Relaxed structures: Ba2LaRuO6

In Ba2LaRuO6, every Ba atom was replaced by Ca or Sr. Each began in the structure of Ba2LaRuO6, and the atoms and the lattice relaxed within its symmetry.

Ba2LaRuO6 (P-1), spin-polarized, relaxed in r2SCAN (VASP):
{"group": "P-1", "cell": {"a": 6.025, "b": 6.025, "c": 6.058, "alpha": 60.33, "beta": 60.61, "gamma": 60.15}, "sites": [["Ba", "2i", 0.2489, 0.2487, 0.2555], ["La", "1a", 0, 0, 0], ["O", "2i", 0.2427, 0.3025, 0.7005], ["O", "2i", 0.2502, 0.7613, 0.6935], ["O", "2i", 0.3264, 0.7251, 0.2205], ["Ru", "1h", 0.5, 0.5, 0.5]]}

Ba2LaRuO6 (P-1), spin-polarized, relaxed in PBEsol (Quantum ESPRESSO):
{"group": "P-1", "cell": {"a": 5.98, "b": 5.983, "c": 6.025, "alpha": 60.47, "beta": 60.74, "gamma": 60.21}, "sites": [["Ba", "2i", 0.2486, 0.2486, 0.2569], ["La", "1a", 0, 0, 0], ["O", "2i", 0.2404, 0.3044, 0.6995], ["O", "2i", 0.2493, 0.7644, 0.6906], ["O", "2i", 0.3292, 0.7241, 0.218], ["Ru", "1h", 0.5, 0.5, 0.5]]}

Ca2LaRuO6 (P-1), spin-polarized, unstable to distortion according to a learned potential, relaxed in PBEsol (Quantum ESPRESSO):
{"group": "P-1", "cell": {"a": 5.602, "b": 5.724, "c": 5.754, "alpha": 62.43, "beta": 62.48, "gamma": 61.53}, "sites": [["Ca", "2i", 0.2356, 0.2541, 0.2911], ["La", "1a", 0, 0, 0], ["O", "2i", 0.1924, 0.6523, 0.3468], ["O", "2i", 0.2763, 0.2922, 0.8492], ["O", "2i", 0.3344, 0.8153, 0.6398], ["Ru", "1h", 0.5, 0.5, 0.5]]}

Sr2LaRuO6 (P-1), spin-polarized, unstable to distortion according to a learned potential, relaxed in r2SCAN (VASP):
{"group": "P-1", "cell": {"a": 5.808, "b": 5.88, "c": 5.994, "alpha": 90.29, "beta": 118.97, "gamma": 119.49}, "sites": [["La", "1a", 0, 0, 0], ["O", "2i", 0.0231, 0.7942, 0.3392], ["O", "2i", 0.0906, 0.7161, 0.819], ["O", "2i", 0.457, 0.6703, 0.6733], ["Ru", "1g", 0, 0.5, 0.5], ["Sr", "2i", 0.4883, 0.2494, 0.7256]]}

Sr2LaRuO6 (P-1), held on the lattice of Ba2LaRuO6, spin-polarized, relaxed in r2SCAN (VASP):
{"group": "P-1", "cell": {"a": 6.025, "b": 6.027, "c": 6.061, "alpha": 60.59, "beta": 60.3, "gamma": 60.1}, "sites": [["La", "1a", 0, 0, 0], ["O", "2i", 0.2145, 0.7717, 0.3328], ["O", "2i", 0.2801, 0.6298, 0.8161], ["O", "2i", 0.3241, 0.2228, 0.6732], ["Ru", "1h", 0.5, 0.5, 0.5], ["Sr", "2i", 0.2489, 0.2366, 0.2711]]}

Sr2LaRuO6 (P-1), held on the lattice of Ba2LaRuO6, spin-polarized, relaxed in PBEsol (Quantum ESPRESSO):
{"group": "P-1", "cell": {"a": 5.982, "b": 5.983, "c": 6.028, "alpha": 60.43, "beta": 60.72, "gamma": 60.16}, "sites": [["La", "1a", 0, 0, 0], ["O", "2i", 0.2193, 0.3269, 0.6735], ["O", "2i", 0.2286, 0.7897, 0.663], ["O", "2i", 0.3727, 0.7167, 0.1818], ["Ru", "1h", 0.5, 0.5, 0.5], ["Sr", "2i", 0.2354, 0.2512, 0.2738]]}

Sr2LaRuO6 (P-1), held on the lattice of Ba2LaRuO6, spin-polarized, relaxed in HSE06 (VASP):
{"group": "P-1", "cell": {"a": 6.005, "b": 6.006, "c": 6.042, "alpha": 60.27, "beta": 60.52, "gamma": 60.06}, "sites": [["La", "1a", 0, 0, 0], ["O", "2i", 0.2247, 0.3234, 0.6725], ["O", "2i", 0.2288, 0.7833, 0.6681], ["O", "2i", 0.3701, 0.7199, 0.1859], ["Ru", "1h", 0.5, 0.5, 0.5], ["Sr", "2i", 0.2361, 0.2481, 0.2717]]}
